Trigonal AuAg5Sn6 from first principles

AuAg5Sn6 was built from AuCu5Sn6 (P-3m1; itself made from SnCu by substitution) by replacing Cu by Ag.

Method
Structure relaxed by r2SCAN in the program VASP. Relaxed separately: PBEsol (GPAW), the machine-learned potential PET-OMat-S and LDA (VASP).

Computing times, on virtual CPUs of a shared Intel Xeon server
Method | k-points | One run
r2SCAN (VASP) | 8×8×2 | not given
r2SCAN (GPAW) | 8×8×2 | 13 min on 8 CPUs
PBEsol (GPAW) | 8×8×2 | 3.2 min on 8 CPUs
LDA (VASP) | 8×8×2 | not given
TPSS (VASP) | 8×8×2 | not given
PET-OMat-S | n/a | under 1 s on 1 CPU
One run is the wall time to compute the 12-atom cell from scratch, at fixed geometry with those k-points, plus any analysis of its bands, orbitals and charges, which differs between methods.

A machine-learned potential finds that this structure, once disturbed, distorts and gains at least 8 meV per atom. The density of states is a broadened average over interpolated bands, and can be 20% or more from the value at the Fermi level itself.

Structure
The crystal is trigonal (P-3m1). Its primitive cell in fractional coordinates:
a, b, c = 4.371, 4.371, 16.744 Å; α, β, γ = 90°, 90°, 120°
Ag 0 0 0.6663
Ag 0 0 0.8323
Ag 0 0 0.1677
Ag 0 0 0.3337
Ag 0 0 0.5
Sn 0.3333 0.6667 0.7486
Sn 0.6667 0.3333 0.9206
Sn 0.3333 0.6667 0.0794
Sn 0.6667 0.3333 0.2514
Sn 0.3333 0.6667 0.4164
Sn 0.6667 0.3333 0.5836
Au 0 0 0

Properties
Method | Formation energy (eV/atom) | Volume per atom (Å³) | Density of states within 0.4 eV of E_F (states/eV per atom)
r2SCAN | 0.042 | 23.09 | 0.34
PBEsol | −0.058 | 22.40 | 0.35
PET-OMat-S | −0.014 | 24.19 | n/a
LDA | −0.073 | 21.78 | 0.34

It has no band gap in r2SCAN.

Stability
At 0 K, PET-OMat-S finds almost no stiffness against one strain. In r2SCAN it is unstable against its elements.